Relaxed structures: SnO2

In SnO2, one Sn atom in 16 was replaced by Mn or Ge. All runs used one cell of 48 atoms, in which the atoms and the lattice relaxed.

SnO2 (Pa-3), relaxed in B3LYP:
{"group": "Pa-3", "cell": {"a": 5.138}, "sites": [["O", "8c", 0.1603, 0.1603, 0.1603], ["Sn", "4b", 0, 0, 0.5]]}

Mn substituting for Sn in SnO2 (Pa-3), 1 in 16, spin-polarized, relaxed in HSE06:
{"group": "R-3", "cell": {"a": 14.274, "c": 8.818}, "sites": [["Mn", "3a", 0, 0, 0], ["O", "6c", 0, 0, 0.3466], ["O", "18f", 0.0012, 0.5019, 0.6588], ["O", "18f", 0.0222, 0.8938, 0.8919], ["O", "18f", 0.027, 0.3042, 0.2195], ["O", "18f", 0.0297, 0.8099, 0.2219], ["O", "18f", 0.0531, 0.198, 0.4492], ["Sn", "9e", 0, 0.5, 0], ["Sn", "18f", 0.0015, 0.2475, 0.998], ["Sn", "18f", 0.0814, 0.9157, 0.6686]]}

Mn substituting for Sn in SnO2 (Pa-3), 1 in 16, spin-polarized, relaxed in PBEsol:
{"group": "R-3", "cell": {"a": 14.335, "c": 8.866}, "sites": [["Mn", "3a", 0, 0, 0], ["O", "6c", 0, 0, 0.3479], ["O", "18f", 0.0015, 0.5023, 0.6589], ["O", "18f", 0.022, 0.8945, 0.8925], ["O", "18f", 0.026, 0.3024, 0.2201], ["O", "18f", 0.0295, 0.8099, 0.2224], ["O", "18f", 0.053, 0.1987, 0.4505], ["Sn", "9e", 0, 0.5, 0], ["Sn", "18f", 0.0016, 0.2472, 0.9977], ["Sn", "18f", 0.0805, 0.9148, 0.6691]]}

Mn substituting for Sn in SnO2 (Pa-3), 1 in 16, spin-polarized, relaxed in r2SCAN:
{"group": "R-3", "cell": {"a": 14.313, "c": 8.845}, "sites": [["Mn", "3a", 0, 0, 0], ["O", "6c", 0, 0, 0.347], ["O", "18f", 0.0012, 0.502, 0.6587], ["O", "18f", 0.022, 0.8936, 0.8918], ["O", "18f", 0.0269, 0.304, 0.2196], ["O", "18f", 0.0297, 0.81, 0.222], ["O", "18f", 0.053, 0.1982, 0.4496], ["Sn", "9e", 0, 0.5, 0], ["Sn", "18f", 0.0015, 0.2475, 0.9979], ["Sn", "18f", 0.0812, 0.9155, 0.6686]]}

Mn substituting for Sn in SnO2 (Pa-3), 1 in 16, spin-polarized, relaxed in B3LYP:
{"group": "R-3", "cell": {"a": 14.418, "c": 8.906}, "sites": [["Mn", "3a", 0, 0, 0], ["O", "6c", 0, 0, 0.3467], ["O", "18f", 0.0012, 0.5018, 0.6587], ["O", "18f", 0.0219, 0.8936, 0.8917], ["O", "18f", 0.0273, 0.3046, 0.2195], ["O", "18f", 0.0297, 0.8099, 0.2217], ["O", "18f", 0.053, 0.1979, 0.4489], ["Sn", "9e", 0, 0.5, 0], ["Sn", "18f", 0.0014, 0.2476, 0.9982], ["Sn", "18f", 0.0816, 0.916, 0.6684]]}

Ge substituting for Sn in SnO2 (Pa-3), 1 in 16, relaxed in HSE06:
{"group": "R-3", "cell": {"a": 14.273, "c": 8.822}, "sites": [["Ge", "3a", 0, 0, 0], ["O", "6c", 0, 0, 0.347], ["O", "18f", 0.0013, 0.5019, 0.6587], ["O", "18f", 0.0221, 0.8942, 0.8909], ["O", "18f", 0.0271, 0.3043, 0.2196], ["O", "18f", 0.0297, 0.8097, 0.2217], ["O", "18f", 0.0531, 0.198, 0.4492], ["Sn", "9e", 0, 0.5, 0], ["Sn", "18f", 0.0013, 0.2475, 0.9984], ["Sn", "18f", 0.0815, 0.9158, 0.6684]]}

Ge substituting for Sn in SnO2 (Pa-3), 1 in 16, relaxed in PBEsol:
{"group": "R-3", "cell": {"a": 14.345, "c": 8.87}, "sites": [["Ge", "3a", 0, 0, 0], ["O", "6c", 0, 0, 0.3475], ["O", "18f", 0.0014, 0.502, 0.6589], ["O", "18f", 0.0221, 0.8942, 0.8911], ["O", "18f", 0.0265, 0.3031, 0.22], ["O", "18f", 0.0295, 0.8096, 0.2222], ["O", "18f", 0.053, 0.1985, 0.45], ["Sn", "9e", 0, 0.5, 0], ["Sn", "18f", 0.0014, 0.2474, 0.9981], ["Sn", "18f", 0.081, 0.9151, 0.6686]]}

Ge substituting for Sn in SnO2 (Pa-3), 1 in 16, relaxed in r2SCAN:
{"group": "R-3", "cell": {"a": 14.311, "c": 8.849}, "sites": [["Ge", "3a", 0, 0, 0], ["O", "6c", 0, 0, 0.3475], ["O", "18f", 0.0014, 0.502, 0.6585], ["O", "18f", 0.022, 0.8942, 0.891], ["O", "18f", 0.0269, 0.304, 0.2196], ["O", "18f", 0.0297, 0.8098, 0.2219], ["O", "18f", 0.053, 0.1983, 0.4496], ["Sn", "9e", 0, 0.5, 0], ["Sn", "18f", 0.0014, 0.2475, 0.9982], ["Sn", "18f", 0.0813, 0.9155, 0.6684]]}

Ge substituting for Sn in SnO2 (Pa-3), 1 in 16, relaxed in B3LYP:
{"group": "R-3", "cell": {"a": 14.418, "c": 8.909}, "sites": [["Ge", "3a", 0, 0, 0], ["O", "6c", 0, 0, 0.3471], ["O", "18f", 0.0013, 0.5018, 0.6586], ["O", "18f", 0.022, 0.894, 0.8908], ["O", "18f", 0.0274, 0.3047, 0.2194], ["O", "18f", 0.0297, 0.8097, 0.2216], ["O", "18f", 0.053, 0.1979, 0.4489], ["Sn", "9e", 0, 0.5, 0], ["Sn", "18f", 0.0013, 0.2476, 0.9985], ["Sn", "18f", 0.0817, 0.916, 0.6683]]}
